Relaxed structures: ZrC

Biaxial strain was applied to ZrC in the (0001) plane. Positive strain is tensile. The atoms and the rest of the lattice relaxed, so that the only stress is the imposed one.

ZrC (P63mc), -1% biaxial strain in the (0001) plane, relaxed in PBEsol (VASP):
{"group": "P6_3mc", "cell": {"a": 3.614, "c": 44.921}, "sites": [["C", "2a", 0, 0, 0.1745], ["C", "2a", 0, 0, 0.2983], ["C", "2a", 0, 0, 0.4219], ["C", "2b", "1/3", "2/3", 0.0469], ["C", "2b", "1/3", "2/3", 0.235], ["C", "2b", "1/3", "2/3", 0.4864], ["C", "2b", "1/3", "2/3", 0.61], ["C", "2b", "1/3", "2/3", 0.8588], ["Zr", "2a", 0, 0, 0.1254], ["Zr", "2a", 0, 0, 0.2492], ["Zr", "2a", 0, 0, 0.3729], ["Zr", "2b", "1/3", "2/3", 0.1872], ["Zr", "2b", "1/3", "2/3", 0.4373], ["Zr", "2b", "1/3", "2/3", 0.5611], ["Zr", "2b", "1/3", "2/3", 0.8109], ["Zr", "2b", "1/3", "2/3", 0.9991]]}

ZrC (P63mc), -2% biaxial strain in the (0001) plane, relaxed in PBEsol (VASP):
{"group": "P6_3mc", "cell": {"a": 3.577, "c": 45.595}, "sites": [["C", "2a", 0, 0, 0.1739], ["C", "2a", 0, 0, 0.2979], ["C", "2a", 0, 0, 0.4217], ["C", "2b", "1/3", "2/3", 0.0467], ["C", "2b", "1/3", "2/3", 0.2347], ["C", "2b", "1/3", "2/3", 0.4858], ["C", "2b", "1/3", "2/3", 0.6097], ["C", "2b", "1/3", "2/3", 0.8587], ["Zr", "2a", 0, 0, 0.1256], ["Zr", "2a", 0, 0, 0.2496], ["Zr", "2a", 0, 0, 0.3735], ["Zr", "2b", "1/3", "2/3", 0.1874], ["Zr", "2b", "1/3", "2/3", 0.4375], ["Zr", "2b", "1/3", "2/3", 0.5615], ["Zr", "2b", "1/3", "2/3", 0.8114], ["Zr", "2b", "1/3", "2/3", 0.9994]]}

ZrC (P63mc), -3% biaxial strain in the (0001) plane, relaxed in PBEsol (VASP):
{"group": "P6_3mc", "cell": {"a": 3.541, "c": 46.227}, "sites": [["C", "2a", 0, 0, 0.1733], ["C", "2a", 0, 0, 0.2975], ["C", "2a", 0, 0, 0.4215], ["C", "2b", "1/3", "2/3", 0.0465], ["C", "2b", "1/3", "2/3", 0.2344], ["C", "2b", "1/3", "2/3", 0.4854], ["C", "2b", "1/3", "2/3", 0.6095], ["C", "2b", "1/3", "2/3", 0.8586], ["Zr", "2a", 0, 0, 0.1257], ["Zr", "2a", 0, 0, 0.2499], ["Zr", "2a", 0, 0, 0.374], ["Zr", "2b", "1/3", "2/3", 0.1876], ["Zr", "2b", "1/3", "2/3", 0.4378], ["Zr", "2b", "1/3", "2/3", 0.5619], ["Zr", "2b", "1/3", "2/3", 0.8118], ["Zr", "2b", "1/3", "2/3", 0.9997]]}

ZrC (P63mc), -3% biaxial strain in the (0001) plane, other dimensions held, relaxed in PBEsol (VASP):
{"group": "P6_3mc", "cell": {"a": 3.541, "c": 44.166}, "sites": [["C", "2a", 0, 0, 0.1745], ["C", "2a", 0, 0, 0.2983], ["C", "2a", 0, 0, 0.4219], ["C", "2b", "1/3", "2/3", 0.0469], ["C", "2b", "1/3", "2/3", 0.235], ["C", "2b", "1/3", "2/3", 0.4864], ["C", "2b", "1/3", "2/3", 0.61], ["C", "2b", "1/3", "2/3", 0.8588], ["Zr", "2a", 0, 0, 0.1255], ["Zr", "2a", 0, 0, 0.2492], ["Zr", "2a", 0, 0, 0.373], ["Zr", "2b", "1/3", "2/3", 0.1871], ["Zr", "2b", "1/3", "2/3", 0.4374], ["Zr", "2b", "1/3", "2/3", 0.5611], ["Zr", "2b", "1/3", "2/3", 0.8108], ["Zr", "2b", "1/3", "2/3", 0.999]]}
